Crystal record: Ta2V2CN (P-3m1)

This crystal was derived from Ta2Mo2CN (P-3m1; itself made from Ta2N by substitution) by replacing Mo by V.

r2SCAN: meta-GGA DFT, gave the structure
HSE06: hybrid DFT, relaxed for itself

Computing times, on virtual CPUs of a shared AMD EPYC server
Method | k-points | One run
r2SCAN | 13×13×4 | 38 s on 1 CPU
r2SCAN+SOC | 13×13×4 | 85 s on 1 CPU
HSE06 | 11×11×3 | 56 s on 2 CPUs
One run is the wall time to compute the 6-atom cell from scratch, at fixed geometry with those k-points, plus any analysis of its bands, orbitals and charges, which differs between methods.

The formation energy's elemental references include diamond-cubic C. The plasma energy is the unscreened one, from the bands' slopes on the Fermi surface, which was sampled on a fine grid of its own, and not on the k-mesh. It is not the plasmon's energy, which is shifted by transitions between bands. Among metals that have been measured, Drude fits to optical data mostly come within 10% of such values for simple and noble metals. They are up to about 40% lower for transition metals and their compounds, and lower still for strongly correlated ones. The mean over directions is a root mean square. Spin-orbit coupling can matter with Ta: in tests on metals with 5d elements, it lowered the plasma energy by 5% typically and 17% at most. The resistivity is only the part that phonons cause in a perfect, ordered crystal, by the Boltzmann equation with harmonic phonons and no thermal expansion. In tests, half of 74 compounds measured 1.1 to 2 times r2SCAN's value, or 1.2 to 2.1 times PBEsol's, in part from their defects. A quarter measured more, carbides often several times as much, and a few about a third less than was computed. Spin-orbit coupling is left out, and can matter with Ta: in tests with Ta, W, Re, Ir and Pt, leaving it out put the resistivity 4 to 36% low. The mean over directions is the inverse of the mean conductivity, and is near a polycrystal's value. HSE06 tends to make a metal's bands too wide and its moments too large, so a GGA is often nearer to measurement.

Property | r2SCAN | HSE06
Formation energy (eV/atom) | −0.813 | −0.819
Volume per atom (Å³) | 12.20 | 12.06
Resistivity from phonons at 300 K (mean over directions), in μΩ cm | 24.0 | n/a
Drude plasma energy (mean over directions), in eV | 4.15 | n/a

It has no band gap in r2SCAN, and the states at the Fermi level are mainly V d and Ta d. It has none in HSE06 either.

At 0 K, r2SCAN finds no imaginary vibration in a supercell of 300 atoms.

The crystal is trigonal (P-3m1). Its primitive cell in fractional coordinates:
a, b, c = 3.015, 3.015, 9.3 Å; α, β, γ = 90°, 90°, 120°
C 0 0 0.5
N 0 0 0
V 0.3333 0.6667 0.1122
V 0.6667 0.3333 0.8878
Ta 0.6667 0.3333 0.3626
Ta 0.3333 0.6667 0.6374